Relaxed structures: AgInS2

In AgInS2, every Ag atom was replaced by Li, Na or Au. Each began in the structure of AgInS2, and the atoms and the lattice relaxed within its symmetry.

AgInS2 (I-42d), relaxed in r2SCAN (VASP):
{"group": "I-42d", "cell": {"a": 5.891, "c": 11.328}, "sites": [["Ag", "4a", 0, 0, 0], ["In", "4b", 0, 0, 0.5], ["S", "8d", 0.2386, 0.75, 0.625]]}

LiInS2 (I-42d), relaxed in r2SCAN (VASP):
{"group": "I-42d", "cell": {"a": 5.699, "c": 11.217}, "sites": [["In", "4b", 0, 0, 0.5], ["Li", "4a", 0, 0, 0], ["S", "8d", 0.2443, 0.75, 0.125]]}

LiInS2 (I-42d), relaxed in PBEsol (GPAW):
{"group": "I-42d", "cell": {"a": 5.685, "c": 11.151}, "sites": [["In", "4b", 0, 0, 0.5], ["Li", "4a", 0, 0, 0], ["S", "8d", 0.2444, 0.75, 0.125]]}

NaInS2 (I-42d), relaxed in r2SCAN (VASP):
{"group": "I-42d", "cell": {"a": 6.477, "c": 10.07}, "sites": [["In", "4b", 0, 0, 0.5], ["Na", "4a", 0, 0, 0], ["S", "8d", 0.2125, 0.75, 0.625]]}

AuInS2 (I-42d), unstable to distortion according to a learned potential, relaxed in PBEsol (GPAW):
{"group": "I-42d", "cell": {"a": 5.752, "c": 11.463}, "sites": [["Au", "4a", 0, 0, 0], ["In", "4b", 0, 0, 0.5], ["S", "8d", 0.2494, 0.75, 0.125]]}

AuInS2 (I-42d), held on the lattice of AgInS2, relaxed in r2SCAN (VASP):
{"group": "I-42d", "cell": {"a": 5.891, "c": 11.33}, "sites": [["Au", "4a", 0, 0, 0], ["In", "4b", 0, 0, 0.5], ["S", "8d", 0.2461, 0.75, 0.625]]}

AuInS2 (I-42d), held on the lattice of AgInS2, relaxed in PBEsol (GPAW):
{"group": "I-42d", "cell": {"a": 5.8, "c": 11.327}, "sites": [["Au", "4a", 0, 0, 0], ["In", "4b", 0, 0, 0.5], ["S", "8d", 0.2497, 0.75, 0.125]]}
